Relaxed structures: Ga3AlN4

Biaxial strain was applied to Ga3AlN4 in the (0001) plane. Positive strain is tensile. The atoms and the rest of the lattice relaxed, so that the only stress is the imposed one.

Ga3AlN4 (P3m1), relaxed in vdW-DF3-opt2 (Quantum ESPRESSO):
{"group": "P3m1", "cell": {"a": 3.177, "c": 10.343}, "sites": [["Al", "1a", 0, 0, 0.7487], ["Ga", "1a", 0, 0, 0.2495], ["Ga", "1c", "2/3", "1/3", 0.5026], ["Ga", "1c", "2/3", "1/3", 0.997], ["N", "1a", 0, 0, 0.4394], ["N", "1a", 0, 0, 0.9329], ["N", "1c", "2/3", "1/3", 0.1868], ["N", "1c", "2/3", "1/3", 0.693]]}

Ga3AlN4 (P3m1), -2.4% biaxial strain in the (0001) plane, relaxed in r2SCAN (VASP):
{"group": "P3m1", "cell": {"a": 3.091, "c": 10.409}, "sites": [["Al", "1a", 0, 0, 0.7502], ["Ga", "1a", 0, 0, 0.251], ["Ga", "1c", "2/3", "1/3", 0.5044], ["Ga", "1c", "2/3", "1/3", 0.9981], ["N", "1a", 0, 0, 0.4381], ["N", "1a", 0, 0, 0.9309], ["N", "1c", "2/3", "1/3", 0.185], ["N", "1c", "2/3", "1/3", 0.6922]]}

Ga3AlN4 (P3m1), -2.4% biaxial strain in the (0001) plane, relaxed in PBEsol (Quantum ESPRESSO):
{"group": "P3m1", "cell": {"a": 3.089, "c": 10.409}, "sites": [["Al", "1a", 0, 0, 0.7501], ["Ga", "1a", 0, 0, 0.2511], ["Ga", "1c", "2/3", "1/3", 0.5042], ["Ga", "1c", "2/3", "1/3", 0.9985], ["N", "1a", 0, 0, 0.4379], ["N", "1a", 0, 0, 0.9315], ["N", "1c", "2/3", "1/3", 0.1852], ["N", "1c", "2/3", "1/3", 0.6915]]}

Ga3AlN4 (P3m1), -2.4% biaxial strain in the (0001) plane, relaxed in LDA (VASP):
{"group": "P3m1", "cell": {"a": 3.064, "c": 10.329}, "sites": [["Al", "1a", 0, 0, 0.7502], ["Ga", "1a", 0, 0, 0.2512], ["Ga", "1c", "2/3", "1/3", 0.504], ["Ga", "1c", "2/3", "1/3", 0.9988], ["N", "1a", 0, 0, 0.4377], ["N", "1a", 0, 0, 0.9318], ["N", "1c", "2/3", "1/3", 0.1852], ["N", "1c", "2/3", "1/3", 0.6911]]}

Ga3AlN4 (P3m1), -2.4% biaxial strain in the (0001) plane, relaxed in vdW-DF3-opt2 (Quantum ESPRESSO):
{"group": "P3m1", "cell": {"a": 3.101, "c": 10.459}, "sites": [["Al", "1a", 0, 0, 0.75], ["Ga", "1a", 0, 0, 0.2512], ["Ga", "1c", "2/3", "1/3", 0.5042], ["Ga", "1c", "2/3", "1/3", 0.9986], ["N", "1a", 0, 0, 0.4379], ["N", "1a", 0, 0, 0.9314], ["N", "1c", "2/3", "1/3", 0.1852], ["N", "1c", "2/3", "1/3", 0.6916]]}

Ga3AlN4 (P3m1), -1.2% biaxial strain in the (0001) plane, relaxed in r2SCAN (VASP):
{"group": "P3m1", "cell": {"a": 3.129, "c": 10.351}, "sites": [["Al", "1a", 0, 0, 0.7496], ["Ga", "1a", 0, 0, 0.2503], ["Ga", "1c", "2/3", "1/3", 0.5035], ["Ga", "1c", "2/3", "1/3", 0.9972], ["N", "1a", 0, 0, 0.4389], ["N", "1a", 0, 0, 0.9318], ["N", "1c", "2/3", "1/3", 0.1859], ["N", "1c", "2/3", "1/3", 0.6929]]}

Ga3AlN4 (P3m1), -1.2% biaxial strain in the (0001) plane, relaxed in PBEsol (Quantum ESPRESSO):
{"group": "P3m1", "cell": {"a": 3.127, "c": 10.347}, "sites": [["Al", "1a", 0, 0, 0.7495], ["Ga", "1a", 0, 0, 0.2503], ["Ga", "1c", "2/3", "1/3", 0.5033], ["Ga", "1c", "2/3", "1/3", 0.9976], ["N", "1a", 0, 0, 0.4387], ["N", "1a", 0, 0, 0.9324], ["N", "1c", "2/3", "1/3", 0.186], ["N", "1c", "2/3", "1/3", 0.6923]]}

Ga3AlN4 (P3m1), -1.2% biaxial strain in the (0001) plane, relaxed in LDA (VASP):
{"group": "P3m1", "cell": {"a": 3.102, "c": 10.267}, "sites": [["Al", "1a", 0, 0, 0.7495], ["Ga", "1a", 0, 0, 0.2503], ["Ga", "1c", "2/3", "1/3", 0.5031], ["Ga", "1c", "2/3", "1/3", 0.9979], ["N", "1a", 0, 0, 0.4385], ["N", "1a", 0, 0, 0.9326], ["N", "1c", "2/3", "1/3", 0.1861], ["N", "1c", "2/3", "1/3", 0.6919]]}

Ga3AlN4 (P3m1), -1.2% biaxial strain in the (0001) plane, relaxed in vdW-DF3-opt2 (Quantum ESPRESSO):
{"group": "P3m1", "cell": {"a": 3.139, "c": 10.401}, "sites": [["Al", "1a", 0, 0, 0.7494], ["Ga", "1a", 0, 0, 0.2503], ["Ga", "1c", "2/3", "1/3", 0.5033], ["Ga", "1c", "2/3", "1/3", 0.9978], ["N", "1a", 0, 0, 0.4387], ["N", "1a", 0, 0, 0.9322], ["N", "1c", "2/3", "1/3", 0.186], ["N", "1c", "2/3", "1/3", 0.6923]]}

Ga3AlN4 (P3m1), +1.2% biaxial strain in the (0001) plane, relaxed in r2SCAN (VASP):
{"group": "P3m1", "cell": {"a": 3.205, "c": 10.233}, "sites": [["Al", "1a", 0, 0, 0.7484], ["Ga", "1a", 0, 0, 0.2486], ["Ga", "1c", "2/3", "1/3", 0.502], ["Ga", "1c", "2/3", "1/3", 0.9957], ["N", "1a", 0, 0, 0.4404], ["N", "1a", 0, 0, 0.9333], ["N", "1c", "2/3", "1/3", 0.1874], ["N", "1c", "2/3", "1/3", 0.6942]]}

Ga3AlN4 (P3m1), +1.2% biaxial strain in the (0001) plane, relaxed in PBEsol (Quantum ESPRESSO):
{"group": "P3m1", "cell": {"a": 3.203, "c": 10.223}, "sites": [["Al", "1a", 0, 0, 0.7481], ["Ga", "1a", 0, 0, 0.2486], ["Ga", "1c", "2/3", "1/3", 0.5017], ["Ga", "1c", "2/3", "1/3", 0.996], ["N", "1a", 0, 0, 0.4403], ["N", "1a", 0, 0, 0.934], ["N", "1c", "2/3", "1/3", 0.1876], ["N", "1c", "2/3", "1/3", 0.6937]]}

Ga3AlN4 (P3m1), +1.2% biaxial strain in the (0001) plane, relaxed in LDA (VASP):
{"group": "P3m1", "cell": {"a": 3.177, "c": 10.142}, "sites": [["Al", "1a", 0, 0, 0.7481], ["Ga", "1a", 0, 0, 0.2486], ["Ga", "1c", "2/3", "1/3", 0.5015], ["Ga", "1c", "2/3", "1/3", 0.9962], ["N", "1a", 0, 0, 0.4402], ["N", "1a", 0, 0, 0.9342], ["N", "1c", "2/3", "1/3", 0.1877], ["N", "1c", "2/3", "1/3", 0.6934]]}

Ga3AlN4 (P3m1), +1.2% biaxial strain in the (0001) plane, relaxed in vdW-DF3-opt2 (Quantum ESPRESSO):
{"group": "P3m1", "cell": {"a": 3.215, "c": 10.285}, "sites": [["Al", "1a", 0, 0, 0.7481], ["Ga", "1a", 0, 0, 0.2488], ["Ga", "1c", "2/3", "1/3", 0.5018], ["Ga", "1c", "2/3", "1/3", 0.9963], ["N", "1a", 0, 0, 0.4402], ["N", "1a", 0, 0, 0.9337], ["N", "1c", "2/3", "1/3", 0.1875], ["N", "1c", "2/3", "1/3", 0.6936]]}

Ga3AlN4 (P3m1), +2.4% biaxial strain in the (0001) plane, relaxed in r2SCAN (VASP):
{"group": "P3m1", "cell": {"a": 3.243, "c": 10.172}, "sites": [["Al", "1a", 0, 0, 0.7478], ["Ga", "1a", 0, 0, 0.2479], ["Ga", "1c", "2/3", "1/3", 0.5012], ["Ga", "1c", "2/3", "1/3", 0.9949], ["N", "1a", 0, 0, 0.4412], ["N", "1a", 0, 0, 0.934], ["N", "1c", "2/3", "1/3", 0.1881], ["N", "1c", "2/3", "1/3", 0.6948]]}

Ga3AlN4 (P3m1), +2.4% biaxial strain in the (0001) plane, relaxed in PBEsol (Quantum ESPRESSO):
{"group": "P3m1", "cell": {"a": 3.241, "c": 10.161}, "sites": [["Al", "1a", 0, 0, 0.7475], ["Ga", "1a", 0, 0, 0.2478], ["Ga", "1c", "2/3", "1/3", 0.501], ["Ga", "1c", "2/3", "1/3", 0.9952], ["N", "1a", 0, 0, 0.4411], ["N", "1a", 0, 0, 0.9347], ["N", "1c", "2/3", "1/3", 0.1884], ["N", "1c", "2/3", "1/3", 0.6944]]}

Ga3AlN4 (P3m1), +2.4% biaxial strain in the (0001) plane, relaxed in LDA (VASP):
{"group": "P3m1", "cell": {"a": 3.215, "c": 10.08}, "sites": [["Al", "1a", 0, 0, 0.7474], ["Ga", "1a", 0, 0, 0.2479], ["Ga", "1c", "2/3", "1/3", 0.5008], ["Ga", "1c", "2/3", "1/3", 0.9954], ["N", "1a", 0, 0, 0.441], ["N", "1a", 0, 0, 0.935], ["N", "1c", "2/3", "1/3", 0.1885], ["N", "1c", "2/3", "1/3", 0.6941]]}

Ga3AlN4 (P3m1), +2.4% biaxial strain in the (0001) plane, relaxed in vdW-DF3-opt2 (Quantum ESPRESSO):
{"group": "P3m1", "cell": {"a": 3.253, "c": 10.228}, "sites": [["Al", "1a", 0, 0, 0.7475], ["Ga", "1a", 0, 0, 0.2481], ["Ga", "1c", "2/3", "1/3", 0.5011], ["Ga", "1c", "2/3", "1/3", 0.9956], ["N", "1a", 0, 0, 0.4409], ["N", "1a", 0, 0, 0.9343], ["N", "1c", "2/3", "1/3", 0.1882], ["N", "1c", "2/3", "1/3", 0.6942]]}

Ga3AlN4 (P3m1), +2.4% biaxial strain in the (0001) plane, other dimensions held, relaxed in r2SCAN (VASP):
{"group": "P3m1", "cell": {"a": 3.243, "c": 10.292}, "sites": [["Al", "1a", 0, 0, 0.7483], ["Ga", "1a", 0, 0, 0.2485], ["Ga", "1c", "2/3", "1/3", 0.5017], ["Ga", "1c", "2/3", "1/3", 0.9955], ["N", "1a", 0, 0, 0.4406], ["N", "1a", 0, 0, 0.9335], ["N", "1c", "2/3", "1/3", 0.1876], ["N", "1c", "2/3", "1/3", 0.6943]]}

Ga3AlN4 (P3m1), +2.4% biaxial strain in the (0001) plane, other dimensions held, relaxed in PBEsol (Quantum ESPRESSO):
{"group": "P3m1", "cell": {"a": 3.241, "c": 10.285}, "sites": [["Al", "1a", 0, 0, 0.7481], ["Ga", "1a", 0, 0, 0.2484], ["Ga", "1c", "2/3", "1/3", 0.5015], ["Ga", "1c", "2/3", "1/3", 0.9958], ["N", "1a", 0, 0, 0.4405], ["N", "1a", 0, 0, 0.9341], ["N", "1c", "2/3", "1/3", 0.1878], ["N", "1c", "2/3", "1/3", 0.6938]]}

Ga3AlN4 (P3m1), +2.4% biaxial strain in the (0001) plane, other dimensions held, relaxed in LDA (VASP):
{"group": "P3m1", "cell": {"a": 3.215, "c": 10.205}, "sites": [["Al", "1a", 0, 0, 0.748], ["Ga", "1a", 0, 0, 0.2484], ["Ga", "1c", "2/3", "1/3", 0.5013], ["Ga", "1c", "2/3", "1/3", 0.996], ["N", "1a", 0, 0, 0.4404], ["N", "1a", 0, 0, 0.9344], ["N", "1c", "2/3", "1/3", 0.1879], ["N", "1c", "2/3", "1/3", 0.6935]]}

Ga3AlN4 (P3m1), +2.4% biaxial strain in the (0001) plane, other dimensions held, relaxed in vdW-DF3-opt2 (Quantum ESPRESSO):
{"group": "P3m1", "cell": {"a": 3.253, "c": 10.343}, "sites": [["Al", "1a", 0, 0, 0.748], ["Ga", "1a", 0, 0, 0.2486], ["Ga", "1c", "2/3", "1/3", 0.5016], ["Ga", "1c", "2/3", "1/3", 0.9961], ["N", "1a", 0, 0, 0.4404], ["N", "1a", 0, 0, 0.9338], ["N", "1c", "2/3", "1/3", 0.1877], ["N", "1c", "2/3", "1/3", 0.6937]]}
